Computed properties of MgSc2Pd3 (P4/mmm)

The starting structure is a calculated one from the Alexandria database (agm003431671).

The geometry is from r2SCAN (our DFT code, 500 eV cutoff) under symmetry constraints. Values from the hybrid HSE06 (our DFT code) and PBEsol (our DFT code) follow a separate relaxation.

Computing times, on virtual CPUs of a shared Intel Xeon server
Method | k-points | One run
r2SCAN (our DFT code) | 11×11×4 | 72 s on 1 CPU
r2SCAN (VASP) | 11×11×4 | not given
PBEsol (our DFT code) | 11×11×4 | 40 s on 1 CPU
mBEEF (VASP) | 11×11×4 | not given
TPSS (VASP) | 11×11×4 | not given
HSE06 (our DFT code) | 9×9×3 | 67 s on 4 CPUs
PBEsol+DMFT (w2dynamics) | 12×12×4 | not given
One run is the wall time to compute the 6-atom cell from scratch, at fixed geometry with those k-points, plus any analysis of its bands, orbitals and charges, which differs between methods. DMFT's k-points and times are for primitive cells, which can have fewer atoms, and one run covers its bands and all the iterations of its loop.

HSE06 tends to make a metal's bands too wide and its moments too large, so a GGA is often nearer to measurement. The density of states is a broadened average over interpolated bands, and can be 20% or more from the value at the Fermi level itself. The k-mesh alone can make changes of about 3% in the density of states, so its trend here is hardly resolved.

Property | Method and value
Formation energy (eV/atom) | r2SCAN gives −0.878, HSE06 gives −1.003, PBEsol gives −0.848
Volume per atom (Å³) | r2SCAN gives 17.22, HSE06 gives 17.39, PBEsol gives 16.86
Bulk modulus (GPa) | HSE06 gives 105, PBEsol gives 114
Density of states at E_F (states/eV per atom) | r2SCAN gives 0.46, HSE06 gives 0.44, PBEsol gives 0.49
Highest phonon at Γ (cm⁻¹) | r2SCAN gives 281, HSE06 gives 276, PBEsol gives 284

It has no band gap in r2SCAN. It has none in HSE06 either. With 15×15×5 k-points in place of 11×11×4, r2SCAN gives a density of states at E_F of 0.50 states/eV per atom. Local-orbital optB88-vdW in the program CP2K has no result, as it failed a test of convergence. Dynamical mean-field theory (PBEsol+DMFT in w2dynamics; U = 5.1 eV and J = 0.7 eV on Pd d) describes the paramagnet at 600 K. Such results depend on U and J. The paramagnet is a Fermi liquid. It has a mass enhancement of 1.0 and no large unscreened d moment.

At 0 K, r2SCAN finds no imaginary vibration at the zone centre.

The crystal is tetragonal (P4/mmm). Its primitive cell in extended XYZ format, in Å:
6
Lattice="2.316 0 2.316 2.316 0 -2.316 0 9.6293 0" pbc="T T T"
Mg 0 0 0
Sc 0 3.16 0
Sc 0 6.469 0
Pd 2.316 4.815 0
Pd 2.316 1.571 0
Pd 2.316 8.058 0